Relaxed structures: CaTiF6

Films of CaTiF6 were cut with (010) or (100) faces. Each has the bulk's composition, and bare surfaces. Indices refer to the conventional cell of the ordered crystal (C2/m). On the cubic axes of the simpler crystal in which Ca and Ti aren't told apart, (010) is of the type {110} and (100) is of the type {100}. The in-plane lattice was held at the bulk's, and all atoms relaxed.

CaTiF6 (C2/m), relaxed in HSE06 (our DFT code):
{"group": "C2/m", "cell": {"a": 10.108, "b": 5.837, "c": 5.836, "beta": 125.26}, "sites": [["Ca", "2a", 0, 0, 0], ["F", "4i", 0.2258, 0.5, 0.7326], ["F", "8j", 0.0034, 0.2742, 0.2776], ["Ti", "2d", 0, 0.5, 0.5]]}

CaTiF6 (C2/m), relaxed in LDA (CP2K):
{"group": "C2/m", "cell": {"a": 9.959, "b": 5.751, "c": 5.75, "beta": 125.25}, "sites": [["Ca", "2a", 0, 0, 0], ["F", "4i", 0.2276, 0.5, 0.718], ["F", "8j", 0.0047, 0.2723, 0.7324], ["Ti", "2d", 0, 0.5, 0.5]]}

The (010) surface of CaTiF6 (C2/m), 11.6 Å film, relaxed in HSE06 (our DFT code):
32
Lattice="8.2543 0 0 -0.0001 5.8366 0 0 0 24.3682" pbc="T T F"
F 8.241 1.6 6.417
F 0.014 4.237 6.417
Ti 0 2.918 7.585
F 1.959 2.901 7.661
F 6.295 2.935 7.661
Ca 4.127 2.918 8.096
F 8.241 1.632 9.036
F 0.013 4.205 9.036
F 4.151 1.291 9.499
F 4.103 4.546 9.499
Ca 0 0 10.5
F 2.274 0.033 10.819
F 5.981 5.804 10.819
Ti 4.127 0 10.901
F 4.151 1.338 12.152
F 8.23 1.58 12.216
F 0.024 4.257 12.216
F 4.103 4.498 12.152
Ti 0 2.918 13.467
F 1.853 2.885 13.55
F 6.401 2.951 13.55
Ca 4.127 2.918 13.868
F 8.231 1.628 14.869
F 0.024 4.209 14.869
F 4.14 1.286 15.332
F 4.114 4.55 15.332
Ca 0 0 16.272
F 2.168 0.017 16.708
F 6.086 5.82 16.708
Ti 4.127 0 16.783
F 4.141 1.318 17.951
F 4.113 4.518 17.951

The (010) surface of CaTiF6 (C2/m), 11.6 Å film, relaxed in PBEsol (our DFT code):
32
Lattice="8.2246 0 0 -0.0001 5.8156 0 0 0 24.3682" pbc="T T F"
F 8.206 1.582 6.425
F 0.018 4.233 6.425
Ti 0 2.908 7.595
F 1.963 2.886 7.67
F 6.262 2.93 7.67
Ca 4.112 2.908 8.117
F 8.208 1.622 9.052
F 0.016 4.194 9.052
F 4.143 1.292 9.507
F 4.081 4.523 9.507
Ca 0 0 10.497
F 2.254 0.042 10.828
F 5.97 5.773 10.828
Ti 4.112 0 10.915
F 4.143 1.343 12.166
F 8.194 1.564 12.202
F 0.031 4.251 12.202
F 4.082 4.472 12.166
Ti 0 2.908 13.453
F 1.858 2.865 13.54
F 6.367 2.95 13.54
Ca 4.112 2.908 13.871
F 8.194 1.616 14.862
F 0.031 4.2 14.862
F 4.128 1.286 15.317
F 4.096 4.529 15.317
Ca 0 0 16.251
F 2.149 0.022 16.698
F 6.075 5.793 16.698
Ti 4.112 0 16.773
F 4.13 1.325 17.943
F 4.094 4.49 17.943

The (010) surface of CaTiF6 (C2/m), 11.6 Å film, relaxed in r2SCAN (our DFT code):
32
Lattice="8.2395 0.0001 0 0 5.8262 0 0 0 24.3682" pbc="T T F"
F 8.221 1.586 6.418
F 0.018 4.24 6.418
Ti 0 2.913 7.59
F 1.959 2.89 7.669
F 6.281 2.937 7.669
Ca 4.12 2.913 8.096
F 8.222 1.626 9.045
F 0.018 4.2 9.045
F 4.15 1.295 9.506
F 4.089 4.532 9.506
Ca 0 0 10.504
F 2.26 0.043 10.83
F 5.979 5.784 10.83
Ti 4.12 0 10.911
F 4.151 1.344 12.165
F 8.209 1.569 12.203
F 0.031 4.257 12.203
F 4.089 4.482 12.165
Ti 0 2.913 13.457
F 1.86 2.871 13.538
F 6.38 2.956 13.538
Ca 4.12 2.913 13.864
F 8.209 1.619 14.862
F 0.03 4.208 14.862
F 4.138 1.287 15.324
F 4.102 4.539 15.324
Ca 0 0 16.272
F 2.161 0.024 16.699
F 6.078 5.803 16.699
Ti 4.12 0 16.778
F 4.138 1.327 17.95
F 4.101 4.5 17.95

The (010) surface of CaTiF6 (C2/m), 11.6 Å film, relaxed in LDA (CP2K):
32
Lattice="8.1333 0.0007 0 0.0004 5.7499 0 0 0 24.3682" pbc="T T F"
F 0.001 1.548 6.48
F 8.133 4.203 6.48
Ti 0 2.875 7.632
F 1.937 2.875 7.716
F 6.197 2.876 7.716
Ca 4.067 2.875 8.147
F 8.131 1.612 9.077
F 0.002 4.138 9.077
F 4.067 1.28 9.556
F 4.067 4.471 9.556
Ca 0 0 10.511
F 2.224 0 10.859
Ti 4.067 0 10.95
F 5.91 0.001 10.859
F 4.066 1.338 12.186
F 0.001 1.537 12.182
F 0 4.213 12.182
F 4.068 4.412 12.186
Ti 0 2.875 13.419
F 1.843 2.875 13.51
F 6.291 2.875 13.51
Ca 4.067 2.875 13.858
F 0 1.596 14.812
F 0 4.154 14.812
F 4.069 1.264 15.291
F 4.065 4.487 15.291
Ca 0 0 16.221
F 2.13 0.001 16.652
Ti 4.067 0 16.736
F 6.003 0 16.652
F 4.066 1.328 17.888
F 4.068 4.423 17.888

The (100) surface of CaTiF6 (C2/m), 12.3 Å film, relaxed in HSE06 (our DFT code):
24
Lattice="5.8366 0 0 0 5.8375 0 0 0 24.9608" pbc="T T F"
F 5.809 0 6.502
Ti 0.004 0 8.271
F 1.342 1.335 8.29
F 4.506 1.338 8.333
F 1.342 4.502 8.29
F 4.506 4.5 8.333
Ca 2.921 2.919 8.445
F 0.032 0 10.187
F 2.87 2.919 10.62
F 4.233 1.604 12.448
F 4.233 4.234 12.448
Ca 0 0 12.48
F 1.604 1.604 12.513
Ti 2.918 2.919 12.48
F 1.604 4.234 12.513
F 2.967 2.919 14.341
F 5.805 0 14.774
Ca 2.916 2.919 16.515
F 1.331 1.338 16.627
F 1.331 4.5 16.627
Ti 5.832 0 16.69
F 4.495 1.335 16.671
F 4.495 4.502 16.671
F 0.028 0 18.459

The (100) surface of CaTiF6 (C2/m), 12.3 Å film, relaxed in PBEsol (our DFT code):
24
Lattice="5.8156 0 0 0 5.8168 0 0 0 24.9608" pbc="T T F"
F 5.78 0 6.514
Ti 0.002 0 8.29
F 1.343 1.338 8.304
F 1.343 4.479 8.304
F 4.48 1.341 8.354
F 4.48 4.476 8.354
Ca 2.908 2.908 8.46
F 0.035 0 10.209
F 2.848 2.908 10.616
F 4.225 1.59 12.44
F 4.225 4.226 12.44
Ca 0 0 12.48
F 1.591 1.59 12.521
Ti 2.908 2.908 12.48
F 1.591 4.226 12.521
F 2.968 2.908 14.345
F 5.781 0 14.752
Ca 2.908 2.908 16.501
F 1.336 1.341 16.606
F 1.336 4.476 16.606
Ti 5.814 0 16.671
F 4.473 1.338 16.657
F 4.473 4.479 16.657
F 0.036 0 18.447

The (100) surface of CaTiF6 (C2/m), 12.3 Å film, relaxed in r2SCAN (our DFT code):
24
Lattice="5.8262 0 0 0 5.8275 0 0 0 24.9608" pbc="T T F"
F 5.788 0 6.51
Ti 0.003 0 8.289
F 1.344 1.338 8.301
F 1.344 4.489 8.301
F 4.492 1.341 8.358
Ca 2.915 2.914 8.445
F 4.492 4.487 8.358
F 0.04 0 10.206
F 2.848 2.914 10.614
F 4.231 1.595 12.436
F 4.231 4.233 12.436
Ca 0 0 12.48
F 1.595 1.595 12.525
Ti 2.913 2.914 12.48
F 1.595 4.233 12.525
F 2.978 2.914 14.347
F 5.786 0 14.755
Ca 2.912 2.914 16.515
F 1.335 1.341 16.603
F 1.335 4.487 16.603
Ti 5.823 0 16.672
F 4.483 1.338 16.659
F 4.483 4.489 16.659
F 0.038 0 18.451

The (100) surface of CaTiF6 (C2/m), 12.3 Å film, relaxed in LDA (CP2K):
24
Lattice="5.7499 0 0 0 5.7516 0 0 0 24.9608" pbc="T T F"
F 5.706 0 6.587
Ti 0.014 0 8.35
F 1.342 1.323 8.355
F 4.443 1.329 8.427
F 1.342 4.428 8.355
F 4.443 4.422 8.427
Ca 2.887 2.876 8.492
F 0.057 0 10.246
F 2.77 2.876 10.634
F 4.179 1.57 12.407
F 4.179 4.181 12.407
Ca 0 0 12.48
Ti 2.875 2.876 12.48
F 1.571 1.57 12.554
F 1.571 4.181 12.554
F 2.98 2.876 14.327
F 5.693 0 14.715
F 1.307 1.329 16.534
Ca 2.863 2.876 16.469
F 1.307 4.422 16.534
Ti 5.736 0 16.61
F 4.408 1.323 16.605
F 4.408 4.428 16.605
F 0.044 0 18.374
